Relaxed structures: LiI

The outermost plane of Li on both faces of a (001) film of LiI was replaced by Na, Cu or Ag. The film has 10 atoms in its cell. They relaxed, at the in-plane lattice that an earlier step gave it.

A (001) film of LiI, about 15 Å thick, relaxed in PBEsol (VASP):
10
Lattice="4.1827 0 0 0 4.1827 0 0 0 24.8048" pbc="T T F"
I 0 0 6.414
Li 2.091 2.091 6.683
Li 0 0 9.345
I 2.091 2.091 9.474
I 0 0 12.402
Li 2.091 2.091 12.402
I 2.091 2.091 15.331
Li 0 0 15.46
Li 2.091 2.091 18.122
I 0 0 18.391

A (001) film of LiI, about 15 Å thick, with Na for the outermost Li, relaxed in PBEsol (VASP):
10
Lattice="4.1827 0 0 0 4.1827 0 0 0 25.017" pbc="T T F"
I 0 0 6.351
Na 2.091 2.091 6.487
Li 0 0 9.488
I 2.091 2.091 9.59
I 0 0 12.509
Li 2.091 2.091 12.509
I 2.091 2.091 15.427
Li 0 0 15.529
Na 2.091 2.091 18.53
I 0 0 18.666

A (001) film of LiI, about 15 Å thick, with Cu for the outermost Li, relaxed in PBEsol (VASP) (doubtful):
10
Lattice="4.1827 0 0 0 4.1827 0 0 0 25.017" pbc="T T F"
I 0 0 6.558
Cu 2.091 2.091 6.987
Li 0 0 9.381
I 2.091 2.091 9.553
I 0 0 12.509
Li 2.091 2.091 12.509
I 2.091 2.091 15.464
Li 0 0 15.636
Cu 2.091 2.091 18.03
I 0 0 18.459

A (001) film of LiI, about 15 Å thick, with Ag for the outermost Li, relaxed in PBEsol (VASP):
10
Lattice="4.1827 0 0 0 4.1827 0 0 0 25.017" pbc="T T F"
I 0 0 6.39
Ag 2.091 2.091 6.709
Li 0 0 9.392
I 2.091 2.091 9.58
I 0 0 12.509
Li 2.091 2.091 12.509
I 2.091 2.091 15.437
Li 0 0 15.625
Ag 2.091 2.091 18.308
I 0 0 18.627
